Orthorhombic AlSc2In from first principles

AlSc2In was built from MgSc2In (Cmcm) by replacing Mg by Al.

The DFT code relaxed the cell in r2SCAN, with the DFT code's soft PAW datasets, plane waves to 500 eV, Gaussian smearing of 0.1 eV. A copy was also relaxed with the hybrid HSE06 and PBEsol.

Computing times, on virtual CPUs of a shared AMD EPYC server
Method | k-points | One run
r2SCAN | 7×7×7 | 62 s on 1 CPU
PBEsol | 7×7×7 | 40 s on 1 CPU
r2SCAN+rVV10+SOC | 7×7×7 | 80 s on 2 CPUs
HSEsol | 6×6×6 | 72 s on 4 CPUs
HSE06 | 6×6×6 | 84 s on 4 CPUs
One run is the wall time to compute the 8-atom cell from scratch, at fixed geometry with those k-points, plus any analysis of its bands, orbitals and charges, which differs between methods.

The resistivity is only the part that phonons cause in a perfect, ordered crystal, by the Boltzmann equation with harmonic phonons and no thermal expansion. In tests, half of 74 compounds measured 1.1 to 2 times r2SCAN's value, or 1.2 to 2.1 times PBEsol's, in part from their defects. A quarter measured more, carbides often several times as much, and a few about a third less than was computed. The mean over directions is the inverse of the mean conductivity, and is near a polycrystal's value. HSE06 tends to make a metal's bands too wide and its moments too large, so a GGA is often nearer to measurement. A review of the runs doubts the resistivity from phonons at 300 K (mean over directions) from PBEsol, as this method may have relaxed the cell to another structure than the given one.

Orthorhombic, Cmcm (No. 63), with a = 6.629 Å, b = 10.127 Å, c = 4.954 Å
Al 4c (0, 0.6469, 1/4)
Sc 8g (0.244, 0.3947, 1/4)
In 4c (0, 0.1458, 1/4)

Property | Method and value
Formation energy (eV/atom) | r2SCAN gives −0.485, HSE06 gives −0.463, PBEsol gives −0.454
Volume per atom (Å³) | r2SCAN gives 20.79, HSE06 gives 20.82, PBEsol gives 20.25
Resistivity from phonons at 300 K (mean over directions), in μΩ cm | PBEsol gives 27.2
Bulk modulus (GPa) | PBEsol gives 77

It has no band gap in r2SCAN, and the states at the Fermi level are mainly Sc d. It has none in HSEsol or HSE06 either.

At 0 K, r2SCAN finds an imaginary vibration in a supercell of 64 atoms, which may only come from too few k-points, though PBEsol finds no imaginary vibration in a supercell of 64 atoms.